Crystal record: FePtNi (Imm2)

The starting structure is that of Ni (Fm-3m), with 1/3 of the Ni replaced by Fe and 1/3 of the Ni replaced by Pt in one ordered arrangement.

Structure relaxed by PBE in the program VASP.

Computing times, on virtual CPUs of a shared server
Method | k-points | One run
PBE (VASP) | 14×14×14 | 2.4 min on 2 CPUs
One run is the wall time to compute the 3-atom cell from scratch, at fixed geometry with those k-points, plus any analysis of its bands, orbitals and charges, which differs between methods.

The density of states is a broadened average over interpolated bands, and can be 20% or more from the value at the Fermi level itself. The Fermi velocity is from interpolated bands, which at times puts it 10 to 20% too low. Bulk FePtNi was computed with parallel spins. At its relaxed geometry under PBE, one antiparallel start ends about 35 meV per magnetic atom higher, and no other order was tried.

Property | PBE
Formation energy (eV/atom) | −0.169
Spin moment per atom (μB) | 1.25
Volume per atom (Å³) | 12.97
Density of states at E_F (states/eV per atom) | 0.82
Mean Fermi velocity (10⁵ m/s) | 3.4

It has no band gap in PBE, and the states at the Fermi level are mainly Ni d and Fe d. The force field EAM disagrees on the volume per atom, giving 11.93 Å³. The machine-learned potential SevenNet-l3i5 has no result, as it relaxes the parent to another structure.

The crystal is orthorhombic (Imm2). Its primitive cell in fractional coordinates:
a, b, c = 2.678, 3.621, 4.6 Å; α, β, γ = 113.17°, 106.92°, 90°
Fe 0.6718 0.6718 0.3436
Ni 0.3282 0.3282 0.6564
Pt 0 0 0.0001